Relaxed structures: WMo2S4Te2

A uniaxial stress strained WMo2S4Te2 along [010]. Positive strain is tensile. Indices refer to the conventional cell of the ordered crystal (Cm). The atoms and the rest of the lattice relaxed, so that the only stress is the imposed one.

WMo2S4Te2 (Cm), relaxed in rVV10:
{"group": "Cm", "cell": {"a": 13.4, "b": 3.339, "c": 10.284, "beta": 123.91}, "sites": [["Mo", "2a", 0.1677, 0.5, 0.333], ["Mo", "2a", 0.3315, 0, 0.6725], ["S", "2a", 0.0092, 0, 0.2349], ["S", "2a", 0.0497, 0.5, 0.8625], ["S", "2a", 0.3431, 0, 0.9175], ["S", "2a", 0.379, 0.5, 0.5426], ["Te", "2a", 0.1383, 0.5, 0.5794], ["Te", "2a", 0.2497, 0, 0.1972], ["W", "2a", 0.0016, 0, 0.9944]]}

WMo2S4Te2 (Cm), -1% uniaxial strain along [010], relaxed in rVV10:
{"group": "Cm", "cell": {"a": 13.444, "b": 3.305, "c": 10.287, "beta": 123.79}, "sites": [["Mo", "2a", 0.1678, 0.5, 0.3333], ["Mo", "2a", 0.3317, 0, 0.6728], ["S", "2a", 0.0094, 0, 0.2355], ["S", "2a", 0.0492, 0.5, 0.8616], ["S", "2a", 0.3433, 0, 0.918], ["S", "2a", 0.3786, 0.5, 0.5416], ["Te", "2a", 0.1389, 0.5, 0.5801], ["Te", "2a", 0.2492, 0, 0.1961], ["W", "2a", 0.0017, 0, 0.9949]]}

WMo2S4Te2 (Cm), -1% uniaxial strain along [010], relaxed in r2SCAN+D3(BJ):
{"group": "Cm", "cell": {"a": 13.368, "b": 3.252, "c": 10.206, "beta": 124.3}, "sites": [["Mo", "2a", 0.1678, 0.5, 0.3332], ["Mo", "2a", 0.3318, 0, 0.6728], ["S", "2a", 0.0098, 0, 0.2344], ["S", "2a", 0.0486, 0.5, 0.8627], ["S", "2a", 0.3439, 0, 0.917], ["S", "2a", 0.3784, 0.5, 0.5428], ["Te", "2a", 0.1401, 0.5, 0.5783], ["Te", "2a", 0.2478, 0, 0.1976], ["W", "2a", 0.0018, 0, 0.995]]}

WMo2S4Te2 (Cm), +1% uniaxial strain along [010], relaxed in rVV10:
{"group": "Cm", "cell": {"a": 13.358, "b": 3.372, "c": 10.286, "beta": 124.09}, "sites": [["Mo", "2a", 0.1676, 0.5, 0.3327], ["Mo", "2a", 0.3312, 0, 0.6722], ["S", "2a", 0.009, 0, 0.234], ["S", "2a", 0.0502, 0.5, 0.8635], ["S", "2a", 0.3429, 0, 0.9169], ["S", "2a", 0.3794, 0.5, 0.5439], ["Te", "2a", 0.1376, 0.5, 0.5783], ["Te", "2a", 0.2505, 0, 0.1987], ["W", "2a", 0.0014, 0, 0.9939]]}

WMo2S4Te2 (Cm), +1% uniaxial strain along [010], relaxed in r2SCAN+D3(BJ):
{"group": "Cm", "cell": {"a": 13.292, "b": 3.318, "c": 10.204, "beta": 124.6}, "sites": [["Mo", "2a", 0.1676, 0.5, 0.3326], ["Mo", "2a", 0.3313, 0, 0.6722], ["S", "2a", 0.0094, 0, 0.2329], ["S", "2a", 0.0495, 0.5, 0.8645], ["S", "2a", 0.3436, 0, 0.916], ["S", "2a", 0.3791, 0.5, 0.5449], ["Te", "2a", 0.139, 0.5, 0.5766], ["Te", "2a", 0.249, 0, 0.2001], ["W", "2a", 0.0015, 0, 0.9941]]}

WMo2S4Te2 (Cm), +2% uniaxial strain along [010], relaxed in rVV10:
{"group": "Cm", "cell": {"a": 13.316, "b": 3.405, "c": 10.281, "beta": 124.23}, "sites": [["Mo", "2a", 0.1675, 0.5, 0.3324], ["Mo", "2a", 0.3309, 0, 0.6718], ["S", "2a", 0.0089, 0, 0.2333], ["S", "2a", 0.0507, 0.5, 0.8644], ["S", "2a", 0.3427, 0, 0.9164], ["S", "2a", 0.3798, 0.5, 0.545], ["Te", "2a", 0.137, 0.5, 0.5774], ["Te", "2a", 0.2512, 0, 0.1998], ["W", "2a", 0.0013, 0, 0.9935]]}

WMo2S4Te2 (Cm), +2% uniaxial strain along [010], relaxed in r2SCAN+D3(BJ):
{"group": "Cm", "cell": {"a": 13.252, "b": 3.351, "c": 10.201, "beta": 124.75}, "sites": [["Mo", "2a", 0.1675, 0.5, 0.3323], ["Mo", "2a", 0.331, 0, 0.6719], ["S", "2a", 0.0092, 0, 0.2322], ["S", "2a", 0.05, 0.5, 0.8654], ["S", "2a", 0.3434, 0, 0.9155], ["S", "2a", 0.3794, 0.5, 0.546], ["Te", "2a", 0.1385, 0.5, 0.5758], ["Te", "2a", 0.2497, 0, 0.2013], ["W", "2a", 0.0013, 0, 0.9937]]}

WMo2S4Te2 (Cm), +2% uniaxial strain along [010], other dimensions held, relaxed in rVV10:
{"group": "Cm", "cell": {"a": 13.405, "b": 3.405, "c": 10.284, "beta": 123.92}, "sites": [["Mo", "2a", 0.1675, 0.5, 0.3324], ["Mo", "2a", 0.3313, 0, 0.6721], ["S", "2a", 0.0101, 0, 0.2347], ["S", "2a", 0.0491, 0.5, 0.8629], ["S", "2a", 0.3443, 0, 0.9179], ["S", "2a", 0.3783, 0.5, 0.5432], ["Te", "2a", 0.1392, 0.5, 0.5796], ["Te", "2a", 0.249, 0, 0.1976], ["W", "2a", 0.0012, 0, 0.9936]]}

WMo2S4Te2 (Cm), +2% uniaxial strain along [010], other dimensions held, relaxed in r2SCAN+D3(BJ):
{"group": "Cm", "cell": {"a": 13.33, "b": 3.351, "c": 10.2, "beta": 124.41}, "sites": [["Mo", "2a", 0.1675, 0.5, 0.3324], ["Mo", "2a", 0.3313, 0, 0.6722], ["S", "2a", 0.0104, 0, 0.2336], ["S", "2a", 0.0485, 0.5, 0.8639], ["S", "2a", 0.3449, 0, 0.9169], ["S", "2a", 0.378, 0.5, 0.5442], ["Te", "2a", 0.1405, 0.5, 0.578], ["Te", "2a", 0.2476, 0, 0.1991], ["W", "2a", 0.0013, 0, 0.9938]]}
